Relaxed structures: Ti5Sb

Films of Ti5Sb with (010) faces were cut to different thicknesses. Each has the bulk's composition, and bare surfaces. The in-plane lattice was held at the bulk's, and all atoms relaxed.

Ti5Sb (Cmmm), relaxed in r2SCAN+SOC:
{"group": "Cmmm", "cell": {"a": 4.037, "b": 13.175, "c": 3.99}, "sites": [["Sb", "2c", 0, 0.5, 0.5], ["Ti", "2a", 0, 0, 0], ["Ti", "4i", 0, 0.3292, 0], ["Ti", "4j", 0, 0.1724, 0.5]]}

The (010) surface of Ti5Sb (Cmmm), 6.5 Å film, relaxed in r2SCAN:
6
Lattice="3.9891 0 0 0 4.0378 0 0 0 17.4646" pbc="T T F"
Ti 0 0 6.691
Ti 1.995 2.019 6.705
Sb 1.995 0 8.732
Ti 0 2.019 8.732
Ti 0 0 10.774
Ti 1.995 2.019 10.759

The (010) surface of Ti5Sb (Cmmm), 6.5 Å film, relaxed in PBEsol:
6
Lattice="3.9518 0 0 0 3.9961 0 0 0 17.4646" pbc="T T F"
Ti 0 0 6.739
Ti 1.976 1.998 6.75
Sb 1.976 0 8.732
Ti 0 1.998 8.732
Ti 0 0 10.726
Ti 1.976 1.998 10.715

The (010) surface of Ti5Sb (Cmmm), 6.5 Å film, relaxed in r2SCAN+SOC:
6
Lattice="3.9896 0 0 0 4.0374 0 0 0 17.4646" pbc="T T F"
Ti 0 0 6.69
Ti 1.995 2.019 6.705
Sb 1.995 0 8.732
Ti 0 2.019 8.732
Ti 0 0 10.774
Ti 1.995 2.019 10.76

The (010) surface of Ti5Sb (Cmmm), 13.0 Å film, relaxed in r2SCAN:
12
Lattice="3.9891 0 0 0 4.0378 0 0 0 23.975" pbc="T T F"
Ti 0 0 6.591
Ti 1.995 2.019 6.594
Ti 0 2.019 8.592
Sb 1.995 0 8.715
Ti 0 0 10.942
Ti 1.995 2.019 10.959
Ti 1.995 0 13.016
Ti 0 2.019 13.032
Sb 1.995 2.019 15.26
Ti 0 0 15.383
Ti 1.995 0 17.381
Ti 0 2.019 17.384

The (010) surface of Ti5Sb (Cmmm), 13.0 Å film, relaxed in PBEsol:
12
Lattice="3.9518 0 0 0 3.9961 0 0 0 23.975" pbc="T T F"
Ti 0 0 6.655
Ti 1.976 1.998 6.66
Ti 0 1.998 8.623
Sb 1.976 0 8.752
Ti 0 0 10.962
Ti 1.976 1.998 10.958
Ti 1.976 0 13.017
Ti 0 1.998 13.013
Sb 1.976 1.998 15.223
Ti 0 0 15.351
Ti 1.976 0 17.315
Ti 0 1.998 17.32

The (010) surface of Ti5Sb (Cmmm), 13.0 Å film, relaxed in r2SCAN+SOC:
12
Lattice="3.9896 0 0 0 4.0374 0 0 0 23.975" pbc="T T F"
Ti 0 0 6.591
Ti 1.995 2.019 6.594
Ti 0 2.019 8.592
Sb 1.995 0 8.715
Ti 0 0 10.942
Ti 1.995 2.019 10.959
Ti 1.995 0 13.016
Ti 0 2.019 13.033
Sb 1.995 2.019 15.26
Ti 0 0 15.383
Ti 1.995 0 17.381
Ti 0 2.019 17.384

The (010) surface of Ti5Sb (Cmmm), 19.5 Å film, relaxed in r2SCAN:
18
Lattice="3.9891 0 0 0 4.0378 0 0 0 30.4854" pbc="T T F"
Ti 0 0 6.552
Ti 1.995 2.019 6.557
Ti 0 2.019 8.549
Sb 1.995 0 8.679
Ti 0 0 10.909
Ti 1.995 2.019 10.926
Ti 1.995 0 12.976
Ti 0 2.019 12.994
Ti 0 0 15.243
Sb 1.995 2.019 15.243
Ti 1.995 0 17.51
Ti 0 2.019 17.492
Ti 0 0 19.576
Ti 1.995 2.019 19.56
Sb 1.995 0 21.806
Ti 0 2.019 21.936
Ti 0 0 23.933
Ti 1.995 2.019 23.929

The (010) surface of Ti5Sb (Cmmm), 19.5 Å film, relaxed in PBEsol:
18
Lattice="3.9518 0 0 0 3.9961 0 0 0 30.4854" pbc="T T F"
Ti 0 0 6.655
Ti 1.976 1.998 6.663
Ti 0 1.998 8.623
Sb 1.976 0 8.756
Ti 0 0 10.965
Ti 1.976 1.998 10.965
Ti 1.976 0 13.017
Ti 0 1.998 13.018
Ti 0 0 15.243
Sb 1.976 1.998 15.243
Ti 1.976 0 17.468
Ti 0 1.998 17.468
Ti 0 0 19.521
Ti 1.976 1.998 19.521
Sb 1.976 0 21.73
Ti 0 1.998 21.862
Ti 0 0 23.83
Ti 1.976 1.998 23.822

The (010) surface of Ti5Sb (Cmmm), 19.5 Å film, relaxed in r2SCAN+SOC:
18
Lattice="3.9896 0 0 0 4.0374 0 0 0 30.4854" pbc="T T F"
Ti 0 0 6.552
Ti 1.995 2.019 6.556
Ti 0 2.019 8.549
Sb 1.995 0 8.679
Ti 0 0 10.909
Ti 1.995 2.019 10.925
Ti 1.995 0 12.975
Ti 0 2.019 12.993
Ti 0 0 15.243
Sb 1.995 2.019 15.243
Ti 1.995 0 17.51
Ti 0 2.019 17.492
Ti 0 0 19.576
Ti 1.995 2.019 19.56
Sb 1.995 0 21.807
Ti 0 2.019 21.936
Ti 0 0 23.934
Ti 1.995 2.019 23.929
